Relaxed structures: TaNbPt14

One point defect at a time was put into TaNbPt14: Pt vacancy (site 1 of 5); Ta-on-Pt antisite (site 4 of 5); Pt vacancy (site 5 of 5). The perfect cell has 32 atoms. Its lattice was held, and the atoms relaxed.

TaNbPt14 (P4/mmm), relaxed in r2SCAN (VASP):
{"group": "P4/mmm", "cell": {"a": 5.576, "c": 7.987}, "sites": [["Nb", "1c", 0.5, 0.5, 0], ["Pt", "1b", 0, 0, 0.5], ["Pt", "1d", 0.5, 0.5, 0.5], ["Pt", "2e", 0, 0.5, 0.5], ["Pt", "2f", 0, 0.5, 0], ["Pt", "8r", 0.2498, 0.2498, 0.2422], ["Ta", "1a", 0, 0, 0]]}

TaNbPt14 (P4/mmm), relaxed in PBEsol (VASP):
{"group": "P4/mmm", "cell": {"a": 5.543, "c": 7.92}, "sites": [["Nb", "1c", 0.5, 0.5, 0], ["Pt", "1b", 0, 0, 0.5], ["Pt", "1d", 0.5, 0.5, 0.5], ["Pt", "2e", 0, 0.5, 0.5], ["Pt", "2f", 0, 0.5, 0], ["Pt", "8r", 0.2499, 0.2499, 0.2432], ["Ta", "1a", 0, 0, 0]]}

A neutral Pt vacancy (site 1 of 5) in TaNbPt14 (P4/mmm), 32-atom cell, relaxed in r2SCAN (VASP):
{"group": "I4/mmm", "cell": {"a": 7.886, "c": 15.973}, "sites": [["Nb", "4d", 0, 0.5, 0.25], ["Pt", "2b", 0, 0, 0.5], ["Pt", "4c", 0, 0.5, 0], ["Pt", "8f", 0.25, 0.25, 0.25], ["Pt", "8h", 0.2477, 0.2477, 0.5], ["Pt", "16n", 0, 0.2458, 0.1255], ["Pt", "16n", 0, 0.2523, 0.3705], ["Ta", "4e", 0, 0, 0.2476]]}

A neutral Pt vacancy (site 1 of 5) in TaNbPt14 (P4/mmm), 32-atom cell, relaxed in PBEsol (VASP):
{"group": "I4/mmm", "cell": {"a": 7.839, "c": 15.84}, "sites": [["Nb", "4d", 0, 0.5, 0.25], ["Pt", "2b", 0, 0, 0.5], ["Pt", "4c", 0, 0.5, 0], ["Pt", "8f", 0.25, 0.25, 0.25], ["Pt", "8h", 0.2485, 0.2485, 0.5], ["Pt", "16n", 0, 0.2461, 0.1253], ["Pt", "16n", 0, 0.252, 0.3713], ["Ta", "4e", 0, 0, 0.248]]}

A neutral Ta-on-Pt antisite (site 4 of 5) in TaNbPt14 (P4/mmm), 32-atom cell, relaxed in r2SCAN (VASP):
{"group": "Fmmm", "cell": {"a": 11.153, "b": 11.153, "c": 15.973}, "sites": [["Nb", "8h", 0, 0.2452, 0.5], ["Pt", "4b", 0, 0, 0.5], ["Pt", "8c", 0, 0.25, 0.25], ["Pt", "8d", 0.25, 0, 0.25], ["Pt", "8e", 0.25, 0.25, 0], ["Pt", "8f", 0.25, 0.25, 0.25], ["Pt", "8i", 0, 0, 0.2492], ["Pt", "32p", 0.124, 0.1235, 0.1192], ["Pt", "32p", 0.1257, 0.1256, 0.3775], ["Ta", "4a", 0, 0, 0], ["Ta", "8g", 0.2426, 0, 0.5]]}

A neutral Ta-on-Pt antisite (site 4 of 5) in TaNbPt14 (P4/mmm), 32-atom cell, relaxed in PBEsol (VASP):
{"group": "Fmmm", "cell": {"a": 11.085, "b": 11.085, "c": 15.84}, "sites": [["Nb", "8h", 0, 0.2454, 0.5], ["Pt", "4b", 0, 0, 0.5], ["Pt", "8c", 0, 0.25, 0.25], ["Pt", "8d", 0.25, 0, 0.25], ["Pt", "8e", 0.25, 0.25, 0], ["Pt", "8f", 0.25, 0.25, 0.25], ["Pt", "8i", 0, 0, 0.2494], ["Pt", "32p", 0.124, 0.1236, 0.1199], ["Pt", "32p", 0.1257, 0.1256, 0.3771], ["Ta", "4a", 0, 0, 0], ["Ta", "8g", 0.2432, 0, 0.5]]}

A neutral Pt vacancy (site 5 of 5) in TaNbPt14 (P4/mmm), 32-atom cell, relaxed in r2SCAN (VASP):
31
Lattice="-5.5763 5.5763 0 -5.5763 -5.5763 0 5.5763 0 7.9867" pbc="T T T"
Ta -5.561 -5.561 0.03
Pt -5.525 -2.841 0.017
Nb -2.808 -2.808 0.042
Ta -5.578 -0.002 0.006
Pt -2.806 0.018 0.026
Pt -8.417 0.051 0.017
Pt -5.558 2.77 0.026
Nb -2.785 2.791 0.011
Pt -4.178 -1.474 1.937
Pt -6.969 -1.393 1.89
Pt -7.05 1.399 1.937
Pt -4.183 1.393 1.945
Pt -1.305 1.385 1.934
Pt -4.191 4.271 1.934
Pt -1.393 -1.393 1.957
Pt -2.833 -2.833 3.943
Pt 0.044 0.044 3.945
Pt -5.57 -2.794 3.966
Pt -8.37 0.006 3.966
Pt -5.601 -0.024 3.994
Pt -2.794 0.007 3.971
Pt -5.569 2.783 3.971
Pt -2.763 2.813 3.99
Pt -1.393 -1.393 6.026
Pt -4.182 1.394 6.035
Pt 1.394 1.394 6.039
Pt -1.398 -4.167 6.052
Pt -4.167 -1.398 6.052
Pt 1.376 -1.389 6.054
Pt -1.389 1.376 6.054
Pt -1.396 4.18 6.133

A neutral Pt vacancy (site 5 of 5) in TaNbPt14 (P4/mmm), 32-atom cell, relaxed in PBEsol (VASP):
31
Lattice="-5.5427 5.5427 0 -5.5427 -5.5427 0 5.5427 0 7.92" pbc="T T T"
Ta -5.526 -5.526 0.032
Pt -5.503 -2.812 0.014
Nb -2.792 -2.792 0.043
Pt -8.355 0.04 0.014
Ta -5.545 -0.002 0.005
Pt -2.785 0.014 0.024
Pt -5.529 2.758 0.024
Nb -2.768 2.774 0.008
Pt -4.155 -1.457 1.93
Pt -6.928 -1.385 1.892
Pt -1.385 -1.385 1.947
Pt -6.999 1.388 1.93
Pt -4.157 1.385 1.936
Pt -1.307 1.38 1.928
Pt -4.162 4.236 1.928
Pt -5.536 -2.778 3.935
Pt -2.815 -2.815 3.91
Pt -8.32 0.007 3.935
Pt -2.774 0.004 3.94
Pt 0.043 0.043 3.913
Pt -5.539 2.769 3.94
Pt -5.563 -0.021 3.962
Pt -2.75 2.793 3.959
Pt -1.389 -4.144 5.991
Pt -4.144 -1.389 5.991
Pt -1.385 -1.385 5.966
Pt 1.371 -1.382 5.993
Pt -4.157 1.386 5.984
Pt -1.382 1.371 5.993
Pt 1.385 1.385 5.983
Pt -1.388 4.155 6.066
